Relaxed structures: Al7P4Sb3

In Al7P4Sb3, every Al atom was replaced by B or In. Each began in the structure of Al7P4Sb3, and the atoms and the lattice relaxed within its symmetry.

Al7P4Sb3 (R3m), relaxed in optB88-vdW (SIESTA):
{"group": "R3m", "cell": {"a": 4.133, "c": 71.162}, "sites": [["Al", "3a", 0, 0, 0.1477], ["Al", "3a", 0, 0, 0.2793], ["Al", "3a", 0, 0, 0.4284], ["Al", "3a", 0, 0, 0.5689], ["Al", "3a", 0, 0, 0.718], ["Al", "3a", 0, 0, 0.8583], ["Al", "3a", 0, 0, 0.9986], ["P", "3a", 0, 0, 0.2456], ["P", "3a", 0, 0, 0.3946], ["P", "3a", 0, 0, 0.535], ["P", "3a", 0, 0, 0.8245], ["Sb", "3a", 0, 0, 0.11], ["Sb", "3a", 0, 0, 0.6801], ["Sb", "3a", 0, 0, 0.9609]]}

B7P4Sb3 (R3m), relaxed in PBEsol (VASP):
{"group": "R3m", "cell": {"a": 3.422, "c": 58.898}, "sites": [["B", "3a", 0, 0, 0.0019], ["B", "3a", 0, 0, 0.1415], ["B", "3a", 0, 0, 0.2816], ["B", "3a", 0, 0, 0.4312], ["B", "3a", 0, 0, 0.5721], ["B", "3a", 0, 0, 0.7214], ["B", "3a", 0, 0, 0.8516], ["P", "3a", 0, 0, 0.1749], ["P", "3a", 0, 0, 0.4644], ["P", "3a", 0, 0, 0.6047], ["P", "3a", 0, 0, 0.754], ["Sb", "3a", 0, 0, 0.0398], ["Sb", "3a", 0, 0, 0.3204], ["Sb", "3a", 0, 0, 0.8904]]}

B7P4Sb3 (R3m), relaxed in optB88-vdW (SIESTA):
{"group": "R3m", "cell": {"a": 3.482, "c": 59.854}, "sites": [["B", "3a", 0, 0, 0.0017], ["B", "3a", 0, 0, 0.1416], ["B", "3a", 0, 0, 0.2817], ["B", "3a", 0, 0, 0.4311], ["B", "3a", 0, 0, 0.572], ["B", "3a", 0, 0, 0.7211], ["B", "3a", 0, 0, 0.8518], ["P", "3a", 0, 0, 0.1749], ["P", "3a", 0, 0, 0.4644], ["P", "3a", 0, 0, 0.6048], ["P", "3a", 0, 0, 0.7539], ["Sb", "3a", 0, 0, 0.0398], ["Sb", "3a", 0, 0, 0.3205], ["Sb", "3a", 0, 0, 0.8906]]}

In7P4Sb3 (R3m), relaxed in optB88-vdW (SIESTA):
{"group": "R3m", "cell": {"a": 4.441, "c": 76.321}, "sites": [["In", "3a", 0, 0, 0.0014], ["In", "3a", 0, 0, 0.1417], ["In", "3a", 0, 0, 0.2821], ["In", "3a", 0, 0, 0.431], ["In", "3a", 0, 0, 0.5714], ["In", "3a", 0, 0, 0.7203], ["In", "3a", 0, 0, 0.8525], ["P", "3a", 0, 0, 0.1759], ["P", "3a", 0, 0, 0.4651], ["P", "3a", 0, 0, 0.6055], ["P", "3a", 0, 0, 0.7543], ["Sb", "3a", 0, 0, 0.0388], ["Sb", "3a", 0, 0, 0.3199], ["Sb", "3a", 0, 0, 0.8902]]}
